Relaxed structures: VN

Biaxial strain was applied to VN in the (0001) plane. Positive strain is tensile. The atoms and the rest of the lattice relaxed, so that the only stress is the imposed one.

VN (P63/mmc), +0.5% biaxial strain in the (0001) plane, relaxed in PBE (VASP):
{"group": "P6_3/mmc", "cell": {"a": 2.765, "c": 10.572}, "sites": [["N", "4f", "1/3", "2/3", 0.1261], ["V", "2a", 0, 0, 0], ["V", "2b", 0, 0, 0.25]]}

VN (P63/mmc), +1% biaxial strain in the (0001) plane, relaxed in PBE (VASP):
{"group": "P6_3/mmc", "cell": {"a": 2.778, "c": 10.553}, "sites": [["N", "4f", "1/3", "2/3", 0.1261], ["V", "2a", 0, 0, 0], ["V", "2b", 0, 0, 0.25]]}

VN (P63/mmc), +1.5% biaxial strain in the (0001) plane, relaxed in PBE (VASP):
{"group": "P6_3/mmc", "cell": {"a": 2.792, "c": 10.534}, "sites": [["N", "4f", "1/3", "2/3", 0.126], ["V", "2a", 0, 0, 0], ["V", "2b", 0, 0, 0.25]]}

VN (P63/mmc), +1.5% biaxial strain in the (0001) plane, other dimensions held, relaxed in PBE (VASP):
{"group": "P6_3/mmc", "cell": {"a": 2.792, "c": 10.592}, "sites": [["N", "4f", "1/3", "2/3", 0.126], ["V", "2a", 0, 0, 0], ["V", "2b", 0, 0, 0.25]]}
